Crystal record: Ba2GaSnAs (P21/m)

The starting structure is a calculated one from the Alexandria database (agm005001647).

Structure relaxed by r2SCAN in the program VASP. Also run on that structure: the hybrid HSE06 (VASP). Relaxed separately: PBEsol (VASP) and the machine-learned potential MACE-MPA-0.

Computing times, on virtual CPUs of a shared Intel Xeon server
Method | k-points | One run
r2SCAN (VASP) | 4×6×3 | not given
r2SCAN (GPAW) | 4×6×3 | 10 min on 8 CPUs
PBEsol (VASP) | 4×6×3 | not given
mBJ (VASP) | 4×6×3 | not given
ωB97X (VASP) | 2×3×2 | not given
HSE06 (VASP) | 2×3×2 | not given
MACE-MPA-0 | n/a | under 1 s on 1 CPU
One run is the wall time to compute the 10-atom cell from scratch, at fixed geometry with those k-points, plus any analysis of its bands, orbitals and charges, which differs between methods.

The crystal is monoclinic (P21/m). Its primitive cell in extended XYZ format, in Å:
10
Lattice="7.9943 0 -0.0072 0 4.6303 0 -3.0545 0 9.7558" pbc="T T T"
Ga 1.854 3.473 7.208
Ga 3.086 1.158 2.54
As 4.089 3.473 8.049
As 0.85 1.158 1.7
Sn 4.464 3.473 2.919
Sn 0.476 1.158 6.83
Ba 0.368 3.473 3.912
Ba 4.572 1.158 5.837
Ba -1.071 3.473 9.437
Ba 6.01 1.158 0.312

Property | r2SCAN | HSE06 | PBEsol | MACE-MPA-0
Band gap (eV) | 0.06 | 0.29 | 0.00 | n/a
Formation energy (eV/atom) | −0.934 | n/a | −0.775 | −0.761
Volume per atom (Å³) | 36.10 | n/a | 34.44 | 36.13
Bulk modulus (GPa) | n/a | n/a | n/a | 23

ωB97X typically makes a semiconductor's gap 4.2 eV too wide. The hybrid ωB97X in the program VASP disagrees on the band gap, giving 4.22 eV. GAM in the program VASP disagrees on the formation energy, giving −0.491 eV/atom.

At 0 K, MACE-MPA-0 finds no imaginary vibration in a supercell of 40 atoms.